Relaxed structures: Sc5O2

One point defect at a time was put into Sc5O2: O vacancy; Sc vacancy (site 3 of 3). The perfect cell has 28 atoms. Its lattice was held, and the atoms relaxed.

Sc5O2 (P-1), relaxed in r2SCAN:
{"group": "P-1", "cell": {"a": 5.535, "b": 6.126, "c": 7.648, "alpha": 103.51, "beta": 111.21, "gamma": 90.0}, "sites": [["O", "2i", 0.096, 0.6942, 0.697], ["O", "2i", 0.3991, 0.8059, 0.303], ["Sc", "2i", 0.0947, 0.7499, 0], ["Sc", "2i", 0.1369, 0.6361, 0.4054], ["Sc", "2i", 0.2684, 0.136, 0.4054], ["Sc", "2i", 0.326, 0.0334, 0.7946], ["Sc", "2i", 0.4685, 0.5333, 0.7945]]}

Sc5O2 (P-1), relaxed in PBEsol:
{"group": "P-1", "cell": {"a": 5.487, "b": 6.058, "c": 7.56, "alpha": 103.61, "beta": 111.28, "gamma": 90.0}, "sites": [["O", "2i", 0.0956, 0.1953, 0.6973], ["O", "2i", 0.3982, 0.3047, 0.3026], ["Sc", "2i", 0.0933, 0.2501, 0], ["Sc", "2i", 0.1348, 0.1383, 0.4054], ["Sc", "2i", 0.2706, 0.6382, 0.4054], ["Sc", "2i", 0.3246, 0.5358, 0.7948], ["Sc", "2i", 0.4703, 0.0358, 0.7949]]}

A neutral O vacancy in Sc5O2 (P-1), 28-atom cell, relaxed in r2SCAN:
27
Lattice="-7.1298 -2.7676 -0.0089 1.5428 5.5352 -5.9288 1.5428 -5.5352 -5.9288" pbc="T T T"
Sc -1.339 -2.402 -10.961
O 0.64 -1.357 -10.671
Sc -4.417 -3.284 -10.368
Sc -0.357 0.378 -9.724
Sc -3.272 -0.414 -9.123
Sc 0.807 -2.393 -8.689
Sc -2.153 -3.166 -8.079
O -0.166 -4.148 -7.737
O -0.119 1.364 -7.717
Sc -5.18 -2.205 -7.406
O -3.122 -1.384 -7.089
Sc -1.124 -0.379 -6.761
Sc -1.057 -5.878 -6.706
Sc -4.122 -5.06 -6.162
Sc -4.047 0.45 -6.164
Sc 0.023 -3.162 -5.731
Sc 0.002 2.396 -5.722
Sc -2.924 -2.393 -5.126
O -0.934 -1.373 -4.799
Sc 1.142 -0.526 -4.419
O -3.905 -4.14 -4.144
O -3.904 1.388 -4.127
Sc -1.916 0.368 -3.779
Sc -4.864 -0.429 -3.254
Sc -0.761 -2.37 -2.782
Sc -3.659 -3.211 -2.18
Sc 0.322 0.452 -1.48

A neutral O vacancy in Sc5O2 (P-1), 28-atom cell, relaxed in PBEsol:
27
Lattice="-7.0445 -2.7433 -0.0012 1.5307 5.4866 -5.861 1.5307 -5.4866 -5.861" pbc="T T T"
Sc -1.318 -2.364 -10.825
O 0.646 -1.342 -10.547
Sc -4.354 -3.253 -10.245
Sc -0.339 0.387 -9.622
Sc -3.225 -0.418 -9.026
Sc 0.805 -2.36 -8.575
Sc -2.122 -3.141 -7.976
O -0.152 -4.106 -7.645
O -0.114 1.344 -7.625
Sc -5.117 -2.199 -7.312
O -3.08 -1.377 -7.012
Sc -1.102 -0.39 -6.687
Sc -4.055 -5.014 -6.103
Sc -3.993 0.444 -6.094
Sc 0.028 -3.138 -5.655
Sc 0.01 2.36 -5.641
Sc -2.889 -2.36 -5.046
O -0.915 -1.358 -4.727
Sc 1.138 -0.52 -4.373
O -3.854 -4.103 -4.091
O -3.853 1.381 -4.083
Sc -1.886 0.379 -3.745
Sc -4.799 -0.433 -3.217
Sc -0.755 -2.342 -2.725
Sc -3.625 -3.193 -2.13
Sc 0.332 0.448 -1.464
Sc -2.562 -0.35 -0.788

A neutral Sc vacancy (site 3 of 3) in Sc5O2 (P-1), 28-atom cell, relaxed in r2SCAN:
27
Lattice="-7.1298 -2.7676 -0.0089 1.5428 5.5352 -5.9288 1.5428 -5.5352 -5.9288" pbc="T T T"
O 0.745 -1.266 -10.695
Sc -4.396 -3.261 -10.342
Sc -0.321 0.384 -9.658
Sc -3.336 -0.357 -8.979
Sc 0.777 -2.292 -8.709
Sc -2.191 -3.088 -8.128
O -0.232 -4.121 -7.872
O -0.156 1.37 -7.716
Sc -5.203 -2.224 -7.363
O -3.129 -1.385 -7.058
Sc -1.12 -0.394 -6.742
Sc -4.082 -5.217 -6.155
Sc -4.002 0.457 -6.069
Sc 0.002 -3.18 -5.793
Sc -0.004 2.413 -5.743
Sc -2.908 -2.464 -5.131
O -0.918 -1.404 -4.791
Sc 1.157 -0.567 -4.445
O -3.863 -4.279 -4.129
O -3.903 1.228 -3.949
Sc -1.886 0.313 -3.817
Sc -4.94 -0.497 -3.293
Sc -0.763 -2.355 -2.739
Sc -3.687 -3.085 -2.144
Sc 0.337 0.552 -1.546
O -4.601 -1.222 -1.299
Sc -2.631 -0.413 -0.782

A neutral Sc vacancy (site 3 of 3) in Sc5O2 (P-1), 28-atom cell, relaxed in PBEsol:
27
Lattice="-7.0445 -2.7433 -0.0012 1.5307 5.4866 -5.861 1.5307 -5.4866 -5.861" pbc="T T T"
O 0.765 -1.255 -10.57
Sc -4.306 -3.223 -10.232
Sc -0.314 0.386 -9.563
Sc -3.28 -0.367 -8.899
Sc 0.786 -2.265 -8.602
Sc -2.151 -3.095 -8.015
O -0.18 -4.083 -7.747
O -0.141 1.354 -7.627
Sc -5.137 -2.211 -7.277
O -3.083 -1.389 -6.976
Sc -1.101 -0.398 -6.667
Sc -4.015 -5.174 -6.091
Sc -3.957 0.451 -6.017
Sc 0.015 -3.15 -5.71
Sc -0.002 2.392 -5.655
Sc -2.87 -2.419 -5.049
O -0.902 -1.38 -4.715
Sc -5.883 -3.296 -4.401
O -3.823 -4.199 -4.072
O -3.869 1.281 -3.976
Sc -1.873 0.343 -3.769
Sc -4.845 -0.465 -3.232
Sc -0.744 -2.329 -2.692
Sc -3.659 -3.09 -2.091
Sc 0.353 0.552 -1.524
O -4.616 -1.338 -1.248
Sc -2.639 -0.414 -0.797
